Relaxed structures: MgZn2SeTe2

Films of MgZn2SeTe2 with (010) faces were cut to different thicknesses. Each has the bulk's composition, and bare surfaces. Indices refer to the conventional cell of the ordered crystal (Imm2). On the tetragonal axes of the simpler crystal in which Mg and Zn aren't told apart, (010) is of the type {100}. The in-plane lattice was held at the bulk's, and all atoms relaxed.

MgZn2SeTe2 (Imm2), relaxed in PBEsol (Quantum ESPRESSO):
{"group": "Imm2", "cell": {"a": 4.251, "b": 4.287, "c": 18.098}, "sites": [["Mg", "2a", 0, 0, 0.8433], ["Se", "2b", 0, 0.5, 0.9226], ["Te", "2b", 0, 0.5, 0.2467], ["Te", "2b", 0, 0.5, 0.5786], ["Zn", "2a", 0, 0, 0.1635], ["Zn", "2a", 0, 0, 0.4953]]}

The (010) surface of MgZn2SeTe2 (Imm2), 4.3 Å film, relaxed in PBEsol (Quantum ESPRESSO):
12
Lattice="4.2509 0 0 0 18.0977 0 0 0 15.1405" pbc="T T F"
Te 0 4.553 5.754
Te 0 10.979 6.319
Se 0 16.852 6.785
Mg 2.125 5.763 6.906
Zn 2.125 11.888 7.497
Zn 2.125 17.832 7.487
Zn 0 2.839 7.644
Zn 0 8.784 7.653
Mg 0 14.812 8.234
Se 2.125 7.803 8.356
Te 2.125 1.93 8.821
Te 2.125 13.601 9.386

The (010) surface of MgZn2SeTe2 (Imm2), 6.4 Å film, relaxed in PBEsol (Quantum ESPRESSO):
18
Lattice="4.2509 0 0 0 18.0977 0 0 0 17.2809" pbc="T T F"
Te 0 4.474 6.262
Te 0 10.412 6.297
Se 0 16.757 6.423
Mg 2.125 5.986 6.894
Zn 2.125 11.692 6.967
Zn 2.125 17.823 6.976
Te 2.125 1.721 8.64
Zn 0 3.332 8.64
Se 2.125 7.834 8.64
Zn 0 9.201 8.64
Te 2.125 13.662 8.64
Mg 0 15.465 8.64
Zn 2.125 11.692 10.314
Zn 2.125 17.823 10.304
Mg 2.125 5.986 10.387
Se 0 16.757 10.858
Te 0 4.474 11.019
Te 0 10.412 10.984

The (010) surface of MgZn2SeTe2 (Imm2), 8.6 Å film, relaxed in PBEsol (Quantum ESPRESSO):
24
Lattice="4.2509 0 0 0 18.0977 0 0 0 19.4214" pbc="T T F"
Te 0 4.62 6.159
Se 0 16.696 6.236
Te 0 10.397 6.406
Zn 2.125 17.717 6.863
Mg 2.125 5.891 7.238
Zn 2.125 11.625 7.187
Zn 0 3.153 8.288
Mg 0 15.361 8.403
Te 2.125 1.603 8.528
Zn 0 9.144 8.698
Te 2.125 13.619 8.819
Se 2.125 7.811 8.896
Se 0 16.859 10.526
Te 0 4.57 10.602
Zn 2.125 0.095 10.723
Te 0 10.652 10.893
Mg 2.125 6.312 11.019
Zn 2.125 12.202 11.133
Zn 0 2.576 12.235
Mg 0 14.94 12.183
Zn 0 8.668 12.559
Te 2.125 1.348 13.015
Se 2.125 7.647 13.186
Te 2.125 13.669 13.263
